Relaxed structures: CrPt3

In CrPt3, one Pt atom in 24 was replaced by Al or Sn. All runs used one cell of 32 atoms, in which the atoms and the lattice relaxed.

Al substituting for Pt in CrPt3 (Pm-3m), 1 in 24, spin-polarized, relaxed in PBEsol:
{"group": "P4/mmm", "cell": {"a": 7.746, "c": 7.673}, "sites": [["Al", "1a", 0, 0, 0], ["Cr", "4j", 0.2557, 0.2557, 0], ["Cr", "4k", 0.2482, 0.2482, 0.5], ["Pt", "1b", 0, 0, 0.5], ["Pt", "1c", 0.5, 0.5, 0], ["Pt", "1d", 0.5, 0.5, 0.5], ["Pt", "2e", 0, 0.5, 0.5], ["Pt", "2f", 0, 0.5, 0], ["Pt", "8s", 0, 0.2468, 0.241], ["Pt", "8t", 0.2486, 0.5, 0.2513]]}

Sn substituting for Pt in CrPt3 (Pm-3m), 1 in 24, spin-polarized, relaxed in PBEsol:
{"group": "P4/mmm", "cell": {"a": 7.776, "c": 7.721}, "sites": [["Cr", "4j", 0.2589, 0.2589, 0], ["Cr", "4k", 0.2493, 0.2493, 0.5], ["Pt", "1b", 0, 0, 0.5], ["Pt", "1c", 0.5, 0.5, 0], ["Pt", "1d", 0.5, 0.5, 0.5], ["Pt", "2e", 0, 0.5, 0.5], ["Pt", "2f", 0, 0.5, 0], ["Pt", "8s", 0, 0.251, 0.2479], ["Pt", "8t", 0.2497, 0.5, 0.2515], ["Sn", "1a", 0, 0, 0]]}
